Tetragonal Tl4GeSb2Te from first principles

Tl4GeSb2Te was built from In4GeSb2Te (I-42m) by replacing In by Tl.

The geometry is from r2SCAN (500 eV cutoff) under symmetry constraints. Values from PBEsol follow a separate relaxation.

Computing times, on virtual CPUs of a shared AMD EPYC server
Method | k-points | One run
r2SCAN | 8×8×8 | 3.6 min on 1 CPU
PBEsol | 8×8×8 | 1.9 min on 1 CPU
HSE06 | 8×8×8 | 1.7 min on 16 CPUs
One run is the wall time to compute the 8-atom cell from scratch, at fixed geometry with those k-points, plus any analysis of its bands, orbitals and charges, which differs between methods.

For the thermal conductivity, force constants were fitted to randomly displaced supercells, with k-meshes of their own, for the phonons' Boltzmann equation with three-phonon, four-phonon and isotope scattering. The crystal is perfect, ordered and at its 0 K volume, and conduction and scattering by electrons are left out. With r2SCAN or PBEsol, half of about 90 measured crystals came within a fifth and nine in ten within a factor of 2, not counting the softest and most anharmonic, for which no value is given. Heat that tunnels between modes is added, by Wigner's formula. Where a gap was too narrow for Born charges, long-range dipole forces are left out, which in tests changed a value by up to about 10%. A learned potential lacks long-range dipole forces, and is typically 10 to 25% from DFT.

The crystal is tetragonal (I-42m). Its primitive cell in extended XYZ format, in Å:
8
Lattice="-3.3083 3.3083 6.6569 3.3083 -3.3083 6.6569 3.3083 3.3083 -6.6569" pbc="T T T"
Ge 0 0 0
Tl -1.807 1.807 8.3
Tl 1.807 1.807 5.014
Tl 1.807 -1.807 8.3
Tl 1.501 1.501 -1.643
Sb 3.308 0 3.328
Sb 0 3.308 3.328
Te 0 0 6.657

Method | Formation energy (eV/atom) | Volume per atom (Å³) | Mean lattice thermal conductivity at 300 K (W/(m K)) | Bulk modulus (GPa)
r2SCAN | 0.065 | 36.43 | 1.92 | n/a
PBEsol | 0.143 | 35.67 | 1.66 | 35

It has no band gap in r2SCAN. It has none in HSE06 either.

At 0 K, r2SCAN finds no imaginary vibration at the zone centre. In r2SCAN it is unstable against its elements.